Relaxed structures: BaIn3Bi

In BaIn3Bi, a fraction x of the Bi atoms was replaced by Sb. Every composition used one cell of 10 atoms with 2 of these sites, and the atoms and the lattice relaxed.

BaIn3Bi (Fmm2), relaxed in PBEsol:
{"group": "Fmm2", "cell": {"a": 6.924, "b": 6.935, "c": 13.295}, "sites": [["Ba", "4a", 0, 0, 0.0036], ["Bi", "4a", 0, 0, 0.3994], ["In", "4a", 0, 0, 0.6268], ["In", "8b", 0.25, 0.25, 0.2477]]}

BaIn3Bi (Fmm2), relaxed in r2SCAN:
{"group": "Fmm2", "cell": {"a": 6.991, "b": 6.993, "c": 13.557}, "sites": [["Ba", "4a", 0, 0, 0.0002], ["Bi", "4a", 0, 0, 0.5989], ["In", "4a", 0, 0, 0.3705], ["In", "8b", 0.25, 0.25, 0.2526]]}

BaIn3Bi (Fmm2), relaxed in HSE06:
{"group": "Fmm2", "cell": {"a": 6.993, "b": 7.001, "c": 13.572}, "sites": [["Ba", "4a", 0, 0, 0.0008], ["Bi", "4a", 0, 0, 0.5988], ["In", "4a", 0, 0, 0.3711], ["In", "8b", 0.25, 0.25, 0.2521]]}

Ba2In6BiSb (Amm2), relaxed in r2SCAN:
{"group": "Amm2", "cell": {"a": 6.948, "b": 6.948, "c": 13.531}, "sites": [["Ba", "2a", 0, 0, 0.0019], ["Ba", "2b", 0.5, 0, 0.5094], ["Bi", "2b", 0.5, 0, 0.0864], ["In", "2a", 0, 0, 0.3814], ["In", "2b", 0.5, 0, 0.8594], ["In", "8f", 0.2447, 0.2401, 0.2507], ["Sb", "2a", 0, 0, 0.6084]]}

Ba2In6BiSb (Amm2), relaxed in HSE06:
{"group": "Amm2", "cell": {"a": 6.94, "b": 6.951, "c": 13.574}, "sites": [["Ba", "2a", 0, 0, 0.0036], ["Ba", "2b", 0.5, 0, 0.5091], ["Bi", "2b", 0.5, 0, 0.0897], ["In", "2a", 0, 0, 0.379], ["In", "2b", 0.5, 0, 0.8629], ["In", "8f", 0.2449, 0.2441, 0.2502], ["Sb", "2a", 0, 0, 0.6045]]}

BaIn3Sb (I4mm), relaxed in PBEsol:
{"group": "I4mm", "cell": {"a": 4.808, "c": 13.332}, "sites": [["Ba", "2a", 0, 0, 0.9927], ["In", "2a", 0, 0, 0.626], ["In", "4b", 0, 0.5, 0.2516], ["Sb", "2a", 0, 0, 0.4033]]}
